Relaxed structures: Sr2SiO4

In Sr2SiO4, a fraction x of the Si atoms was replaced by Sn. Every composition used one cell of 14 atoms with 2 of these sites, and the atoms and the lattice relaxed.

Sr2SiO4 (Fddd), relaxed in r2SCAN (VASP):
{"group": "Fddd", "origin": 2, "cell": {"a": 6.413, "b": 10.205, "c": 12.98}, "sites": [["O", "32h", 0.0259, 0.2763, 0.9421], ["Si", "8b", 0.125, 0.125, 0.625], ["Sr", "16f", 0.125, 0.3103, 0.125]]}

Sr2SiO4 (Fddd), relaxed in PBEsol (VASP):
{"group": "Fddd", "origin": 2, "cell": {"a": 6.397, "b": 10.172, "c": 12.908}, "sites": [["O", "32h", 0.0271, 0.275, 0.9425], ["Si", "8b", 0.125, 0.125, 0.625], ["Sr", "16f", 0.125, 0.3109, 0.125]]}

Sr2SiO4 (Fddd), relaxed in mBEEF (VASP):
{"group": "Fddd", "origin": 2, "cell": {"a": 6.443, "b": 10.275, "c": 13.015}, "sites": [["O", "32h", 0.0251, 0.2774, 0.9417], ["Si", "8b", 0.125, 0.125, 0.625], ["Sr", "16f", 0.125, 0.3114, 0.125]]}

Sr4SnSiO8 (F222), relaxed in PBEsol (VASP):
{"group": "F222", "cell": {"a": 6.649, "b": 10.573, "c": 12.975}, "sites": [["O", "16k", 0.077, 0.1314, 0.8238], ["O", "16k", 0.145, 0.0992, 0.433], ["Si", "4b", 0, 0, 0.5], ["Sn", "4d", 0.25, 0.25, 0.75], ["Sr", "8f", 0, 0.1881, 0], ["Sr", "8i", 0.25, 0.0631, 0.25]]}

Sr4SnSiO8 (F222), relaxed in mBEEF (VASP):
{"group": "F222", "cell": {"a": 6.72, "b": 10.684, "c": 13.092}, "sites": [["O", "16k", 0.0772, 0.1338, 0.8232], ["O", "16k", 0.1424, 0.0967, 0.4336], ["Si", "4b", 0, 0, 0.5], ["Sn", "4d", 0.25, 0.25, 0.75], ["Sr", "8f", 0, 0.1885, 0], ["Sr", "8i", 0.25, 0.0626, 0.25]]}

Sr4SnSiO8 (F222), relaxed in AM05 (SIESTA):
{"group": "F222", "cell": {"a": 6.69, "b": 10.622, "c": 13.035}, "sites": [["O", "16k", 0.0762, 0.1304, 0.8239], ["O", "16k", 0.1452, 0.0997, 0.433], ["Si", "4b", 0, 0, 0.5], ["Sn", "4d", 0.25, 0.25, 0.75], ["Sr", "8f", 0, 0.188, 0], ["Sr", "8i", 0.25, 0.0627, 0.25]]}

Sr2SnO4 (Fddd), relaxed in r2SCAN (VASP):
{"group": "Fddd", "origin": 2, "cell": {"a": 6.841, "b": 11.023, "c": 13.116}, "sites": [["O", "32h", 0.0397, 0.2565, 0.9471], ["Sn", "8b", 0.125, 0.125, 0.625], ["Sr", "16f", 0.125, 0.3107, 0.125]]}

Sr2SnO4 (Fddd), relaxed in PBEsol (VASP):
{"group": "Fddd", "origin": 2, "cell": {"a": 6.809, "b": 10.979, "c": 13.02}, "sites": [["O", "32h", 0.0406, 0.2553, 0.9473], ["Sn", "8b", 0.125, 0.125, 0.625], ["Sr", "16f", 0.125, 0.3112, 0.125]]}

Sr2SnO4 (Fddd), relaxed in mBEEF (VASP):
{"group": "Fddd", "origin": 2, "cell": {"a": 6.891, "b": 11.114, "c": 13.156}, "sites": [["O", "32h", 0.0398, 0.2577, 0.9467], ["Sn", "8b", 0.125, 0.125, 0.625], ["Sr", "16f", 0.125, 0.3116, 0.125]]}

Sr2SnO4 (Fddd), relaxed in AM05 (SIESTA):
{"group": "Fddd", "origin": 2, "cell": {"a": 6.862, "b": 11.072, "c": 13.097}, "sites": [["O", "32h", 0.0403, 0.2543, 0.9476], ["Sn", "8b", 0.125, 0.125, 0.625], ["Sr", "16f", 0.125, 0.312, 0.125]]}
